Relaxed structures from a DFT study of interstitial Cr in ZrO2 (Pca21)

They can include metastable forms and reference structures, such as a clean host or a free molecule. Learned potentials proposed many of the starting structures, and made any amorphous part.

A periodic cell (1 Cr, 64 O and 32 Zr atoms, charge +6), relaxed in DD-RSH-CAM:
97
Lattice="10.5722 0 0 5.2861 -10.1442 0 5.2861 0 -10.1948" pbc="T T T"
Zr 7.824 -1.522 -10.067
Zr 10.772 -8.86 -9.986
Cr 14.19 -8.879 -9.998
Zr 16.946 -8.873 -10.014
Zr 15.926 -3.909 -9.986
Zr 10.637 -3.696 -9.981
Zr 13.418 -1.441 -10.037
Zr 18.71 -6.186 -9.935
Zr 13.111 -6.095 -9.918
O 15.176 -9.858 -9.117
O 12.694 -9.811 -9.099
O 15.207 -0.225 -8.975
O 17.967 -10.047 -8.823
O 14.006 -7.695 -8.752
O 14.818 -5.276 -8.846
O 17.48 -4.96 -8.755
O 6.36 -2.451 -8.779
O 11.614 -2.345 -8.754
O 9.534 -4.996 -8.737
O 12.128 -4.857 -8.726
O 14.303 -2.673 -8.659
O 8.932 -7.541 -8.564
O 8.975 -2.396 -8.638
O 11.544 -7.535 -8.537
O 16.929 -7.539 -8.513
Zr 10.399 -6.331 -7.371
Zr 15.827 -6.274 -7.364
Zr 7.877 -3.745 -7.432
Zr 5.157 -1.365 -7.423
Zr 10.498 -1.304 -7.356
Zr 13.081 -3.706 -7.349
Zr 12.951 -8.76 -7.208
Zr 18.415 -8.713 -7.203
O 11.413 -9.965 -6.47
O 16.676 -9.88 -6.473
O 8.803 -0.108 -6.404
O 14.619 -7.6 -6.25
O 8.893 -5.065 -6.185
O 14.212 -5.054 -6.244
O 6.276 -4.98 -6.197
O 11.575 -4.976 -6.183
O 6.75 -2.464 -6.225
O 12.013 -2.376 -6.198
O 3.57 -0.023 -6.158
O 9.435 -2.554 -6.128
O 14.651 -2.546 -6.091
O 9.355 -7.587 -6.036
O 11.956 -7.549 -5.925
O 17.294 -7.514 -5.924
Zr 7.928 -1.36 -4.96
Zr 10.474 -8.918 -4.859
Zr 15.773 -8.809 -4.916
Zr 13.215 -6.267 -4.939
Zr 5.222 -3.798 -4.898
Zr 10.506 -3.797 -4.89
Zr 7.926 -6.264 -4.821
Zr 13.217 -1.344 -4.849
O 6.734 -0.058 -3.921
O 11.979 -0.01 -3.912
O 9.37 -0.031 -3.783
O 14.178 -7.602 -3.674
O 9.445 -5.064 -3.667
O 14.66 -5.061 -3.705
O 12.02 -5.209 -3.602
O 6.757 -5.117 -3.582
O 3.651 -2.562 -3.552
O 6.292 -2.598 -3.626
O 8.907 -2.56 -3.606
O 11.587 -2.604 -3.626
O 4.052 -0.02 -3.561
O 11.434 -7.83 -3.366
O 6.185 -7.729 -3.371
O 8.852 -7.54 -3.443
Zr 7.673 -8.991 -2.586
Zr 13.142 -9.046 -2.621
Zr 10.516 -6.29 -2.436
Zr 5.17 -6.224 -2.376
Zr 13.088 -3.896 -2.427
Zr 5.247 -1.352 -2.426
Zr 10.39 -1.291 -2.401
Zr 7.888 -3.866 -2.345
O 8.876 -0.132 -1.278
O 0.933 -0.015 -1.298
O 6.318 -0.032 -1.337
O 8.963 -5.247 -1.179
O 8.704 -10.077 -1.052
O 11.617 -5.229 -1.056
O 3.724 -4.956 -1.132
O 12.1 -2.702 -1.093
O 6.884 -2.633 -1.056
O 9.516 -2.644 -1.056
O 12.68 -7.696 -1.003
O 6.36 -5.158 -1.014
O 4.221 -2.363 -0.966
O 4.639 -7.419 -0.878
O 7.41 -7.935 -0.709
O 9.89 -7.914 -0.703

A periodic cell (64 O and 32 Zr atoms), relaxed in HSE06:
96
Lattice="10.5722 0 0 5.2861 -10.1442 0 5.2861 0 -10.1948" pbc="T T T"
O 14.655 -9.968 -8.933
O 19.946 -9.966 -8.934
O 12.024 -5.233 -8.934
O 17.31 -5.232 -8.935
O 9.382 -4.9 -8.932
O 14.669 -4.898 -8.931
O 6.728 -0.164 -8.932
O 12.019 -0.166 -8.932
O 11.297 -7.926 -8.419
O 16.588 -7.923 -8.422
O 8.655 -7.28 -8.418
O 13.941 -7.278 -8.42
O 6.013 -2.853 -8.416
O 11.298 -2.857 -8.412
O 8.653 -2.207 -8.417
O 13.942 -2.205 -8.419
Zr 18.339 -8.952 -7.666
Zr 13.054 -8.949 -7.659
Zr 10.413 -6.255 -7.657
Zr 15.699 -6.257 -7.657
Zr 7.768 -3.875 -7.658
Zr 13.054 -3.875 -7.658
Zr 5.127 -1.179 -7.663
Zr 10.407 -1.179 -7.668
O 9.128 -9.965 -6.385
O 14.411 -9.969 -6.386
O 6.478 -5.231 -6.384
O 11.765 -5.231 -6.384
O 9.124 -4.899 -6.383
O 14.409 -4.898 -6.381
O 6.485 -0.16 -6.382
O 11.772 -0.162 -6.389
O 7.211 -7.924 -5.875
O 12.495 -7.924 -5.873
O 9.856 -7.274 -5.864
O 15.138 -7.28 -5.87
O 7.215 -2.855 -5.864
O 12.5 -2.858 -5.862
O 4.572 -2.203 -5.87
O 9.858 -2.202 -5.87
Zr 16.028 -8.95 -5.114
Zr 10.739 -8.948 -5.108
Zr 8.095 -6.259 -5.111
Zr 13.382 -6.258 -5.112
Zr 5.449 -3.875 -5.109
Zr 10.737 -3.874 -5.111
Zr 8.098 -1.183 -5.108
Zr 13.385 -1.181 -5.111
O 9.39 -9.973 -3.835
O 14.675 -9.972 -3.837
O 6.746 -5.228 -3.836
O 12.031 -5.23 -3.835
O 9.386 -4.894 -3.834
O 14.675 -4.901 -3.831
O 6.745 -0.156 -3.836
O 12.033 -0.157 -3.836
O 6.013 -7.92 -3.324
O 11.305 -7.92 -3.321
O 8.657 -7.28 -3.323
O 13.945 -7.282 -3.323
O 11.301 -2.851 -3.318
O 6.014 -2.85 -3.322
O 3.368 -2.207 -3.319
O 8.658 -2.204 -3.318
Zr 7.77 -8.943 -2.561
Zr 13.056 -8.947 -2.559
Zr 5.133 -6.255 -2.559
Zr 10.412 -6.252 -2.562
Zr 7.771 -3.874 -2.56
Zr 13.057 -3.874 -2.559
Zr 5.128 -1.186 -2.56
Zr 10.415 -1.183 -2.562
O 9.121 -9.972 -1.286
O 14.409 -9.972 -1.288
O 6.476 -5.229 -1.286
O 11.765 -5.231 -1.288
O 3.833 -4.899 -1.284
O 9.12 -4.897 -1.283
O 1.193 -0.16 -1.287
O 6.479 -0.158 -1.291
O 7.204 -7.923 -0.773
O 12.49 -7.922 -0.772
O 4.557 -7.281 -0.777
O 9.847 -7.281 -0.781
O 1.917 -2.853 -0.771
O 7.203 -2.85 -0.771
O 4.559 -2.205 -0.771
O 9.848 -2.205 -0.774
Zr 5.446 -8.948 -0.015
Zr 10.731 -8.95 -0.012
Zr 8.091 -6.255 -0.011
Zr 13.378 -6.253 -0.009
Zr 5.447 -3.874 -0.011
Zr 10.734 -3.875 -0.012
Zr 2.801 -1.185 -0.012
Zr 8.092 -1.185 -0.012

A periodic cell (1 Cr, 64 O and 32 Zr atoms, charge +6), relaxed in HSE06:
97
Lattice="10.5722 0 0 5.2861 -10.1442 0 5.2861 0 -10.1948" pbc="T T T"
Zr 8.019 -1.41 -10.183
Zr 13.51 -1.285 -10.143
Cr 13.865 -8.685 -9.925
O 12.619 -9.77 -9.146
O 11.927 -5.199 -8.885
O 17.264 -5.201 -8.876
O 14.602 -4.904 -8.911
O 9.314 -4.788 -8.894
O 12.399 0 -8.907
O 20.335 -10.045 -8.799
O 15.092 -9.6 -8.751
O 13.693 -7.358 -8.606
O 6.184 -2.652 -8.626
O 8.657 -7.286 -8.462
O 11.358 -2.751 -8.469
O 16.75 -7.808 -8.369
O 14.03 -2.267 -8.366
O 8.701 -2.083 -8.405
O 11.284 -7.868 -8.298
Zr 10.291 -6.105 -7.579
Zr 15.663 -6.113 -7.594
Zr 7.757 -3.815 -7.645
Zr 12.997 -3.84 -7.599
Zr 10.468 -1.201 -7.552
Zr 5.156 -1.34 -7.451
Zr 18.538 -8.9 -7.419
Zr 13.188 -8.81 -7.182
O 6.423 -5.216 -6.354
O 14.387 -4.938 -6.356
O 6.49 -0.059 -6.449
O 11.778 -0.118 -6.362
O 14.429 -10.084 -6.259
O 11.708 -5.227 -6.332
O 9.043 -4.917 -6.337
O 9.13 -10.074 -6.224
O 14.87 -7.499 -6.182
O 9.691 -7.418 -5.993
O 7.036 -2.759 -5.995
O 12.406 -2.837 -5.887
O 9.777 -2.301 -5.929
O 17.663 -7.894 -5.796
O 4.464 -2.303 -5.791
O 12.344 -7.87 -5.646
Zr 15.986 -8.974 -5.081
Zr 8.063 -1.267 -5.056
Zr 10.653 -8.974 -5.012
Zr 8.068 -6.276 -5.03
Zr 13.344 -6.211 -5.032
Zr 5.426 -3.912 -5.029
Zr 10.68 -3.882 -5.039
Zr 13.32 -1.267 -5.008
O 6.693 -0.202 -3.862
O 14.637 -10.004 -3.777
O 11.972 -5.299 -3.785
O 6.719 -5.24 -3.802
O 9.373 -4.969 -3.799
O 14.631 -4.931 -3.813
O 11.96 -0.182 -3.83
O 9.325 -9.998 -3.69
O 14.017 -7.325 -3.383
O 11.343 -2.854 -3.35
O 8.703 -2.283 -3.379
O 6.029 -7.941 -3.305
O 8.699 -7.338 -3.309
O 6.06 -2.846 -3.321
O 3.395 -2.251 -3.267
O 11.278 -8.01 -3.194
Zr 7.722 -8.988 -2.627
Zr 13.116 -8.999 -2.625
Zr 7.796 -3.884 -2.554
Zr 13.044 -3.929 -2.575
Zr 5.156 -1.234 -2.553
Zr 5.128 -6.276 -2.525
Zr 10.436 -6.31 -2.533
Zr 10.424 -1.207 -2.543
O 6.493 -5.201 -1.272
O 3.876 -4.871 -1.272
O 9.178 -4.934 -1.284
O 6.6 -0.262 -1.301
O 1.193 -0.19 -1.265
O 14.445 -9.967 -1.212
O 11.777 -5.309 -1.24
O 9.049 -9.874 -1.056
O 7.241 -7.859 -0.772
O 12.613 -7.867 -0.838
O 12.461 -2.95 -0.836
O 9.855 -2.273 -0.823
O 4.528 -2.148 -0.75
O 4.622 -7.243 -0.73
O 7.234 -2.895 -0.742
O 9.793 -7.461 -0.526
Zr 5.413 -8.982 -0.043
Zr 11.238 -9.02 -0.003
Zr 13.422 -6.179 -0.007
Zr 7.983 -5.997 -0.027
Zr 10.744 -3.917 -0.029
Zr 5.446 -3.82 -0.009

A periodic cell (1 Cr, 64 O and 32 Zr atoms, charge +4, net moment 2 μB), relaxed in HSE06:
97
Lattice="10.5722 0 0 5.2861 -10.1442 0 5.2861 0 -10.1948" pbc="T T T"
Zr 18.736 -6.15 -10.193
Zr 10.726 -8.932 -10.139
Zr 16.646 -8.878 -10.051
Zr 8.016 -1.422 -10.126
Zr 13.517 -1.245 -10.135
Cr 13.919 -8.775 -10.029
O 15.078 -9.916 -9.076
O 12.589 -9.836 -9.134
O 12.03 -5.167 -8.886
O 17.342 -5.139 -8.89
O 14.681 -4.974 -8.916
O 9.407 -4.849 -8.888
O 15.089 -0.071 -8.924
O 17.775 -10.105 -8.847
O 13.94 -7.483 -8.675
O 6.231 -2.617 -8.659
O 8.731 -7.322 -8.535
O 11.392 -2.724 -8.486
O 14.066 -2.353 -8.42
O 8.736 -2.188 -8.401
O 11.328 -7.852 -8.337
O 16.754 -7.792 -8.308
Zr 10.372 -6.257 -7.625
Zr 15.725 -6.218 -7.614
Zr 7.8 -3.855 -7.619
Zr 13.023 -3.856 -7.578
Zr 10.457 -1.185 -7.602
Zr 5.142 -1.364 -7.486
Zr 13.015 -8.737 -7.287
Zr 18.479 -8.748 -7.345
O 14.354 -10.038 -6.395
O 14.389 -4.936 -6.353
O 6.437 -0.078 -6.433
O 11.707 -0.084 -6.366
O 9.082 -10.088 -6.294
O 6.436 -5.224 -6.345
O 11.708 -5.232 -6.336
O 9.064 -4.929 -6.324
O 14.804 -7.464 -6.144
O 9.559 -7.478 -6.033
O 7.012 -2.76 -6.001
O 12.371 -2.826 -5.902
O 9.756 -2.267 -5.928
O 4.423 -2.317 -5.817
O 12.238 -7.823 -5.703
O 17.579 -7.845 -5.731
Zr 15.894 -8.96 -5.112
Zr 10.652 -3.886 -5.065
Zr 8.041 -1.228 -5.121
Zr 10.606 -9 -5.038
Zr 8.056 -6.228 -5.007
Zr 13.326 -6.202 -5.041
Zr 5.402 -3.908 -5.036
Zr 13.29 -1.25 -5.039
O 6.648 -0.211 -3.865
O 11.903 -0.19 -3.862
O 14.578 -9.994 -3.836
O 11.949 -5.28 -3.788
O 6.694 -5.213 -3.789
O 9.356 -4.96 -3.786
O 14.602 -4.919 -3.817
O 9.276 -9.993 -3.745
O 13.98 -7.327 -3.403
O 11.295 -2.844 -3.365
O 8.644 -2.258 -3.413
O 11.25 -7.992 -3.272
O 5.967 -7.935 -3.299
O 8.655 -7.325 -3.306
O 5.995 -2.842 -3.295
O 3.354 -2.232 -3.297
Zr 7.655 -9.003 -2.673
Zr 13.06 -9.002 -2.624
Zr 13.01 -3.903 -2.586
Zr 5.104 -6.264 -2.523
Zr 10.423 -6.334 -2.518
Zr 7.772 -3.845 -2.539
Zr 5.11 -1.2 -2.514
Zr 10.38 -1.182 -2.548
O 6.502 -5.217 -1.252
O 9.157 -4.932 -1.272
O 3.863 -4.848 -1.279
O 6.516 -0.174 -1.261
O 1.084 -0.112 -1.295
O 8.883 -9.98 -1.202
O 14.376 -9.962 -1.244
O 11.752 -5.276 -1.24
O 12.646 -7.789 -0.918
O 12.434 -2.905 -0.874
O 9.826 -2.285 -0.862
O 7.321 -7.891 -0.752
O 7.215 -2.851 -0.771
O 4.517 -2.178 -0.751
O 4.653 -7.221 -0.749
O 9.864 -7.511 -0.649
Zr 8.038 -6.026 -0.004
Zr 10.749 -3.891 -0.021
Zr 5.47 -3.818 -0.001

A periodic cell (1 Cr, 64 O and 32 Zr atoms, charge +3, net moment 3 μB), relaxed in HSE06:
97
Lattice="10.5722 0 0 5.2861 -10.1442 0 5.2861 0 -10.1948" pbc="T T T"
Zr 10.753 -8.926 -10.151
Zr 8.07 -1.377 -10.163
Zr 16.599 -8.898 -10.053
Zr 13.52 -1.231 -10.148
Cr 13.925 -8.764 -10.029
O 15.097 -10.002 -9.076
O 12.583 -9.848 -9.126
O 17.786 -10.093 -8.866
O 12.011 -5.183 -8.891
O 17.321 -5.176 -8.901
O 14.662 -4.928 -8.918
O 9.386 -4.848 -8.899
O 15.094 -0.071 -8.945
O 13.924 -7.402 -8.608
O 6.163 -2.698 -8.589
O 8.713 -7.302 -8.518
O 11.364 -2.752 -8.466
O 14.017 -2.309 -8.39
O 8.699 -2.194 -8.399
O 11.304 -7.867 -8.33
O 16.726 -7.817 -8.3
Zr 10.37 -6.247 -7.635
Zr 15.69 -6.224 -7.635
Zr 7.775 -3.869 -7.632
Zr 13.019 -3.862 -7.592
Zr 10.439 -1.194 -7.606
Zr 5.129 -1.354 -7.497
Zr 18.47 -8.753 -7.37
Zr 13.02 -8.739 -7.322
O 14.357 -10.025 -6.399
O 14.385 -4.927 -6.358
O 6.441 -0.093 -6.431
O 11.718 -0.104 -6.372
O 9.088 -10.074 -6.319
O 6.433 -5.24 -6.35
O 11.71 -5.239 -6.339
O 9.07 -4.921 -6.334
O 14.859 -7.434 -6.084
O 9.594 -7.45 -6.016
O 7.049 -2.788 -5.963
O 12.39 -2.845 -5.882
O 9.765 -2.254 -5.897
O 4.444 -2.299 -5.802
O 17.62 -7.871 -5.721
O 12.275 -7.837 -5.705
Zr 10.618 -8.993 -5.056
Zr 15.911 -8.963 -5.117
Zr 10.661 -3.888 -5.064
Zr 8.042 -1.22 -5.118
Zr 13.294 -1.239 -5.056
Zr 8.057 -6.223 -5.018
Zr 13.334 -6.201 -5.041
Zr 5.412 -3.907 -5.038
O 6.649 -0.205 -3.862
O 11.912 -0.196 -3.856
O 9.279 -9.985 -3.787
O 14.581 -9.984 -3.843
O 11.955 -5.272 -3.792
O 6.697 -5.217 -3.791
O 9.353 -4.95 -3.793
O 14.609 -4.916 -3.817
O 13.961 -7.307 -3.371
O 8.636 -2.237 -3.384
O 11.246 -7.99 -3.275
O 5.954 -7.942 -3.308
O 8.655 -7.314 -3.309
O 11.284 -2.853 -3.34
O 5.991 -2.844 -3.287
O 3.345 -2.221 -3.297
Zr 7.671 -8.997 -2.658
Zr 13.061 -8.997 -2.62
Zr 13.015 -3.894 -2.579
Zr 10.385 -1.173 -2.55
Zr 5.109 -6.272 -2.522
Zr 10.414 -6.331 -2.516
Zr 7.764 -3.839 -2.534
Zr 5.097 -1.175 -2.52
O 8.917 -10.02 -1.275
O 14.394 -9.957 -1.261
O 11.758 -5.274 -1.25
O 6.493 -5.206 -1.258
O 3.857 -4.857 -1.284
O 9.154 -4.932 -1.278
O 6.532 -0.186 -1.262
O 1.105 -0.129 -1.289
O 12.639 -7.813 -0.899
O 7.274 -7.849 -0.799
O 12.458 -2.905 -0.836
O 9.841 -2.274 -0.845
O 4.541 -2.203 -0.771
O 9.873 -7.479 -0.655
O 4.641 -7.221 -0.742
O 7.233 -2.861 -0.747
Zr 13.439 -6.163 -0.009
Zr 8.032 -6.049 -0.008
Zr 10.746 -3.898 -0.024
Zr 5.467 -3.83 -0.003

A periodic cell (1 Cr, 64 O and 32 Zr atoms, charge +2, net moment 4 μB), relaxed in HSE06:
97
Lattice="10.5722 0 0 5.2861 -10.1442 0 5.2861 0 -10.1948" pbc="T T T"
Zr 10.684 -8.941 -10.153
Zr 16.383 -8.917 -10.153
Zr 18.711 -6.194 -10.189
Zr 10.737 -3.848 -10.191
Zr 13.432 -1.225 -10.178
Zr 8.058 -1.326 -10.12
Cr 13.816 -8.718 -9.986
O 14.835 -10.002 -8.967
O 20.025 -9.995 -8.876
O 12.015 -5.196 -8.909
O 17.306 -5.225 -8.916
O 9.38 -4.878 -8.911
O 14.653 -4.913 -8.919
O 6.821 -0.122 -8.868
O 12.179 -0.111 -8.891
O 13.875 -7.382 -8.53
O 6.067 -2.82 -8.453
O 16.662 -7.899 -8.37
O 8.674 -7.275 -8.418
O 11.327 -2.812 -8.418
O 8.677 -2.23 -8.378
O 13.979 -2.23 -8.385
O 11.276 -7.92 -8.349
Zr 15.699 -6.259 -7.653
Zr 18.419 -8.92 -7.558
Zr 10.397 -6.254 -7.625
Zr 7.766 -3.903 -7.623
Zr 13.046 -3.854 -7.61
Zr 5.146 -1.213 -7.617
Zr 10.434 -1.19 -7.619
Zr 12.953 -8.919 -7.409
O 14.379 -10.01 -6.359
O 6.461 -5.262 -6.377
O 11.765 -5.245 -6.357
O 9.111 -4.912 -6.354
O 14.415 -4.913 -6.376
O 11.756 -0.16 -6.366
O 9.117 -9.999 -6.313
O 6.437 -0.153 -6.311
O 15.039 -7.345 -5.965
O 9.798 -7.312 -5.863
O 7.178 -2.869 -5.855
O 4.542 -2.235 -5.856
O 7.176 -7.94 -5.799
O 12.468 -2.87 -5.843
O 9.835 -2.224 -5.845
O 12.413 -7.914 -5.739
Zr 15.983 -8.962 -5.12
Zr 8.084 -6.26 -5.07
Zr 13.376 -6.22 -5.074
Zr 5.432 -3.891 -5.095
Zr 10.705 -3.894 -5.076
Zr 8.077 -1.22 -5.07
Zr 13.362 -1.223 -5.08
Zr 10.664 -8.957 -5.017
O 9.327 -9.985 -3.77
O 14.642 -9.971 -3.816
O 11.992 -5.26 -3.814
O 6.708 -5.235 -3.821
O 9.351 -4.914 -3.81
O 14.639 -4.906 -3.829
O 6.705 -0.184 -3.807
O 11.972 -0.199 -3.837
O 5.988 -7.932 -3.337
O 8.662 -7.301 -3.3
O 13.959 -7.278 -3.322
O 11.289 -2.869 -3.295
O 6.002 -2.846 -3.299
O 3.369 -2.221 -3.299
O 8.655 -2.2 -3.295
O 11.284 -7.968 -3.232
Zr 7.698 -8.975 -2.644
Zr 13.091 -8.979 -2.596
Zr 7.755 -3.86 -2.576
Zr 13.039 -3.9 -2.572
Zr 5.127 -6.259 -2.543
Zr 10.415 -6.282 -2.528
Zr 5.113 -1.199 -2.522
Zr 10.418 -1.179 -2.53
O 11.794 -5.256 -1.266
O 6.501 -5.196 -1.278
O 3.868 -4.868 -1.279
O 9.162 -4.842 -1.288
O 6.53 -0.193 -1.265
O 1.148 -0.1 -1.259
O 8.994 -9.955 -1.235
O 14.407 -9.962 -1.249
O 12.614 -7.896 -0.791
O 7.197 -7.806 -0.815
O 1.912 -2.887 -0.786
O 9.892 -7.273 -0.694
O 4.608 -7.242 -0.742
O 7.223 -2.867 -0.748
O 4.557 -2.185 -0.743
O 9.882 -2.199 -0.741
Zr 8.063 -6.034 -0.032
Zr 10.754 -3.89 -0.006

A periodic cell (1 Cr, 64 O and 32 Zr atoms, charge +1, net moment 3 μB), relaxed in HSE06:
97
Lattice="10.5722 0 0 5.2861 -10.1442 0 5.2861 0 -10.1948" pbc="T T T"
Zr 10.714 -8.942 -10.161
Zr 16.036 -3.876 -10.193
Zr 10.729 -3.848 -10.185
Zr 13.417 -1.196 -10.183
Zr 16.309 -8.936 -10.133
Zr 8.07 -1.27 -10.131
Cr 13.886 -8.65 -10
O 14.746 -10.01 -8.922
O 19.977 -9.975 -8.89
O 12.005 -5.218 -8.912
O 17.298 -5.246 -8.921
O 9.373 -4.889 -8.913
O 14.645 -4.904 -8.921
O 12.117 -0.178 -8.86
O 6.717 -0.24 -8.839
O 13.887 -7.369 -8.504
O 11.272 -7.948 -8.36
O 16.651 -7.917 -8.354
O 8.667 -7.28 -8.412
O 6.026 -2.879 -8.392
O 11.303 -2.848 -8.388
O 8.665 -2.24 -8.376
O 13.959 -2.228 -8.381
Zr 15.694 -6.258 -7.657
Zr 18.4 -8.942 -7.579
Zr 10.401 -6.258 -7.635
Zr 7.764 -3.906 -7.63
Zr 13.043 -3.867 -7.621
Zr 5.122 -1.214 -7.631
Zr 10.432 -1.19 -7.618
Zr 12.952 -8.987 -7.493
O 14.388 -10.005 -6.35
O 6.47 -5.268 -6.376
O 11.768 -5.249 -6.36
O 9.121 -4.915 -6.361
O 14.415 -4.918 -6.38
O 11.758 -0.169 -6.351
O 9.123 -10.005 -6.329
O 6.448 -0.18 -6.31
O 9.816 -7.307 -5.869
O 15.088 -7.316 -5.93
O 7.205 -7.955 -5.792
O 12.446 -7.926 -5.794
O 7.202 -2.885 -5.829
O 12.482 -2.873 -5.838
O 4.549 -2.235 -5.836
O 9.847 -2.22 -5.83
Zr 15.988 -8.959 -5.117
Zr 8.092 -6.262 -5.078
Zr 13.376 -6.243 -5.086
Zr 5.441 -3.895 -5.096
Zr 10.715 -3.896 -5.08
Zr 8.084 -1.215 -5.066
Zr 13.371 -1.219 -5.077
Zr 10.695 -8.955 -5.043
O 9.342 -9.974 -3.785
O 14.653 -9.971 -3.812
O 6.717 -5.236 -3.821
O 12.009 -5.248 -3.819
O 9.359 -4.907 -3.817
O 14.649 -4.901 -3.826
O 6.715 -0.173 -3.807
O 11.983 -0.196 -3.826
O 5.995 -7.931 -3.335
O 11.296 -7.942 -3.277
O 8.668 -7.287 -3.304
O 13.968 -7.278 -3.329
O 11.29 -2.864 -3.289
O 5.999 -2.84 -3.293
O 3.367 -2.207 -3.284
O 8.655 -2.188 -3.274
Zr 7.715 -8.962 -2.642
Zr 13.085 -8.963 -2.579
Zr 7.752 -3.85 -2.571
Zr 13.041 -3.891 -2.561
Zr 5.133 -6.256 -2.544
Zr 10.419 -6.273 -2.528
Zr 5.122 -1.181 -2.522
Zr 10.425 -1.173 -2.527
O 14.425 -9.949 -1.256
O 6.492 -5.182 -1.284
O 11.785 -5.227 -1.272
O 3.86 -4.873 -1.279
O 9.161 -4.809 -1.296
O 6.549 -0.2 -1.269
O 1.18 -0.108 -1.252
O 9.031 -9.94 -1.246
O 12.581 -7.867 -0.828
O 7.191 -7.792 -0.849
O 1.915 -2.866 -0.764
O 4.604 -7.247 -0.741
O 9.865 -7.229 -0.715
O 7.222 -2.864 -0.728
O 4.569 -2.175 -0.737
O 9.884 -2.174 -0.72
Zr 8.073 -6.045 -0.05
Zr 13.41 -6.217 -0.001

A periodic cell (1 Cr, 64 O and 32 Zr atoms, charge +6), relaxed in DD-RSH-CAM:
97
Lattice="10.5722 0 0 5.2861 -10.1442 0 5.2861 0 -10.1948" pbc="T T T"
Zr 16.027 -3.885 -10.162
Zr 10.756 -3.773 -10.171
Zr 18.747 -6.134 -10.114
Zr 13.275 -6.049 -10.136
Zr 7.956 -1.465 -10.104
Zr 13.53 -1.293 -10.119
Zr 16.798 -8.865 -10.016
Cr 14.044 -8.823 -9.957
O 12.658 -9.795 -9.139
O 15.066 -9.728 -9.01
O 14.732 -5.039 -8.89
O 15.205 -0.073 -8.883
O 17.903 -10.042 -8.847
O 12.044 -5.155 -8.795
O 17.402 -5.038 -8.831
O 9.438 -4.807 -8.84
O 6.341 -2.497 -8.74
O 13.811 -7.483 -8.648
O 11.51 -2.653 -8.597
O 8.853 -7.324 -8.511
O 14.188 -2.437 -8.526
O 16.853 -7.686 -8.358
O 8.856 -2.165 -8.433
O 11.342 -7.827 -8.345
Zr 7.826 -3.749 -7.566
Zr 15.761 -6.205 -7.542
Zr 10.326 -6.118 -7.53
Zr 13.078 -3.805 -7.533
Zr 5.184 -1.383 -7.444
Zr 18.521 -8.711 -7.286
Zr 10.572 -1.42 -7.323
Zr 13.134 -8.806 -7.189
O 16.98 -10.129 -6.365
O 6.423 -0.017 -6.413
O 6.381 -5.14 -6.282
O 11.679 -5.128 -6.256
O 9.004 -4.992 -6.298
O 14.321 -5.01 -6.326
O 9.086 -0.015 -6.325
O 9.088 -10.111 -6.244
O 14.79 -7.554 -6.181
O 6.841 -2.617 -6.103
O 12.124 -2.572 -6.123
O 9.551 -7.504 -6.04
O 9.551 -2.474 -5.958
O 14.798 -2.462 -5.967
O 17.54 -7.766 -5.759
O 12.228 -7.784 -5.749
Zr 10.612 -8.966 -5.001
Zr 15.911 -8.936 -5.04
Zr 13.317 -6.237 -5
Zr 5.347 -3.873 -4.989
Zr 10.628 -3.904 -4.966
Zr 7.98 -1.26 -5.038
Zr 13.287 -1.245 -5.012
Zr 8.018 -6.243 -4.934
O 14.604 -10.041 -3.794
O 14.629 -4.957 -3.778
O 6.681 -0.165 -3.839
O 11.946 -0.156 -3.847
O 9.313 -10.023 -3.696
O 11.985 -5.271 -3.724
O 6.716 -5.186 -3.73
O 9.393 -4.993 -3.747
O 14.055 -7.393 -3.455
O 11.402 -2.783 -3.465
O 8.715 -2.337 -3.451
O 6.076 -2.763 -3.388
O 3.44 -2.31 -3.397
O 6.036 -7.909 -3.278
O 11.305 -7.949 -3.281
O 8.706 -7.359 -3.3
Zr 7.702 -9.003 -2.618
Zr 13.098 -8.999 -2.61
Zr 5.118 -6.276 -2.474
Zr 10.464 -6.315 -2.495
Zr 7.794 -3.858 -2.488
Zr 13.06 -3.902 -2.547
Zr 5.139 -1.207 -2.482
Zr 10.405 -1.217 -2.544
O 1.097 -0.165 -1.294
O 14.392 -9.989 -1.214
O 11.718 -5.274 -1.171
O 6.474 -5.202 -1.187
O 9.126 -5.012 -1.24
O 3.837 -4.882 -1.234
O 6.519 -0.153 -1.247
O 8.881 -10.007 -1.139
O 12.653 -7.732 -0.938
O 12.374 -2.88 -0.94
O 9.783 -2.347 -0.922
O 4.643 -7.264 -0.759
O 7.168 -2.802 -0.841
O 4.45 -2.225 -0.812
O 7.33 -7.94 -0.691
O 9.816 -7.655 -0.591
Zr 5.435 -9 -0.03
